Relaxed structures: CdCr2S4

One point defect at a time was put into CdCr2S4: S vacancy; Cr vacancy; Cr-on-Cd antisite. The perfect cell has 28 atoms. Its lattice was held, and the atoms relaxed.

A neutral S vacancy in CdCr2S4 (Fd-3m), 28-atom cell, spin-polarized, relaxed in r2SCAN:
27
Lattice="-3.6361 -3.6361 -5.1422 -3.6361 -3.6361 5.1422 -7.2721 7.2721 0" pbc="T T T"
S -3.688 -2.063 -3.965
Cr -9.094 3.6 -3.841
S -5.794 -3.639 -1.375
S -8.874 3.614 -1.423
Cr -7.304 -1.773 -1.287
Cr -7.248 1.822 -1.306
Cr -7.267 5.427 -1.257
S -8.896 0.012 -1.111
S -5.688 -0.016 -1.109
S -1.645 -0.02 -1.075
Cd -3.675 -3.624 0.02
S -7.307 -1.587 1.147
S -7.304 1.603 1.139
S -7.32 5.681 1.159
Cr -9.14 -0.005 1.324
Cr -5.491 0.04 1.276
Cr -1.909 0.002 1.349
S -10.891 -1.664 1.387
S -3.691 1.645 1.447
S -3.741 -1.586 1.528
S -10.941 1.594 1.467
Cd -7.271 -3.633 2.568
Cd -7.272 3.643 2.567
S -9.23 -0.003 3.735
Cr -3.677 -1.868 3.921
S -9.339 3.641 4.029
Cd -6.522 0.067 4.564

A neutral S vacancy in CdCr2S4 (Fd-3m), 28-atom cell, spin-polarized, relaxed in PBE:
27
Lattice="-3.6454 -3.6454 -5.1554 -3.6454 -3.6454 5.1554 -7.2909 7.2909 0" pbc="T T T"
S -3.702 -2.081 -3.983
Cr -9.118 3.609 -3.849
Cd -3.647 0 -2.576
S -5.824 -3.652 -1.384
S -8.885 3.623 -1.434
Cr -7.325 -1.783 -1.289
Cr -7.265 1.828 -1.311
Cr -7.287 5.44 -1.26
S -8.908 0.01 -1.104
S -5.722 -0.018 -1.097
S -1.639 -0.019 -1.066
Cd -3.686 -3.637 0.023
S -7.331 -1.581 1.147
S -7.323 1.594 1.136
S -7.339 5.708 1.154
Cr -9.169 -0.004 1.331
Cr -5.505 0.037 1.284
S -10.92 -1.646 1.403
Cr -1.919 0 1.357
S -3.753 -1.581 1.545
S -10.972 1.585 1.482
S -3.708 1.623 1.474
Cd -7.289 3.654 2.57
S -9.275 -0.001 3.731
Cr -3.68 -1.88 3.932
S -9.376 3.645 4.052
Cd -6.468 0.11 4.496

A neutral Cr vacancy in CdCr2S4 (Fd-3m), 28-atom cell, spin-polarized, relaxed in r2SCAN:
{"group": "P2/m", "cell": {"a": 7.272, "b": 7.272, "c": 10.284, "beta": 90.0}, "sites": [["Cd", "2m", 0.2522, 0, 0.8762], ["Cd", "2n", 0.2435, 0.5, 0.6209], ["Cr", "1c", 0, 0, 0.5], ["Cr", "1e", 0.5, 0.5, 0], ["Cr", "1g", 0.5, 0, 0.5], ["Cr", "4o", 0.2502, 0.2537, 0.2469], ["S", "2m", 0.0304, 0, 0.2631], ["S", "2m", 0.4699, 0, 0.2674], ["S", "2n", 0.0419, 0.5, 0.2483], ["S", "2n", 0.4751, 0.5, 0.2356], ["S", "4o", 0.2511, 0.2175, 0.4843], ["S", "4o", 0.2669, 0.2744, 0.0217]]}

A neutral Cr vacancy in CdCr2S4 (Fd-3m), 28-atom cell, spin-polarized, relaxed in PBE:
{"group": "P2/m", "cell": {"a": 7.291, "b": 7.291, "c": 10.311, "beta": 90.0}, "sites": [["Cd", "2m", 0.2547, 0, 0.8786], ["Cd", "2n", 0.2462, 0.5, 0.6183], ["Cr", "1c", 0, 0, 0.5], ["Cr", "1e", 0.5, 0.5, 0], ["Cr", "1g", 0.5, 0, 0.5], ["Cr", "4o", 0.2489, 0.2544, 0.2457], ["S", "2m", 0.0307, 0, 0.2632], ["S", "2m", 0.4672, 0, 0.2684], ["S", "2n", 0.048, 0.5, 0.2585], ["S", "2n", 0.4739, 0.5, 0.2344], ["S", "4o", 0.2522, 0.2146, 0.4829], ["S", "4o", 0.2677, 0.2761, 0.0244]]}

A neutral Cr-on-Cd antisite in CdCr2S4 (Fd-3m), 28-atom cell, spin-polarized, relaxed in r2SCAN:
{"group": "P-4m2", "cell": {"a": 7.272, "c": 10.284}, "sites": [["Cd", "1a", 0, 0, 0], ["Cd", "2g", 0, 0.5, 0.7485], ["Cr", "1c", 0.5, 0.5, 0.5], ["Cr", "4j", 0, 0.2522, 0.3781], ["Cr", "4k", 0.2521, 0.5, 0.1281], ["S", "4j", 0, 0.2183, 0.6111], ["S", "4j", 0, 0.2817, 0.1432], ["S", "4k", 0.2254, 0.5, 0.3723], ["S", "4k", 0.2791, 0.5, 0.8918]]}

A neutral Cr-on-Cd antisite in CdCr2S4 (Fd-3m), 28-atom cell, spin-polarized, relaxed in PBE:
{"group": "P-4m2", "cell": {"a": 7.291, "c": 10.311}, "sites": [["Cd", "1a", 0, 0, 0], ["Cd", "2g", 0, 0.5, 0.7493], ["Cr", "1c", 0.5, 0.5, 0.5], ["Cr", "4j", 0, 0.2521, 0.3779], ["Cr", "4k", 0.2519, 0.5, 0.1279], ["S", "4j", 0, 0.2168, 0.61], ["S", "4j", 0, 0.2832, 0.1443], ["S", "4k", 0.2291, 0.5, 0.3691], ["S", "4k", 0.2812, 0.5, 0.8922]]}
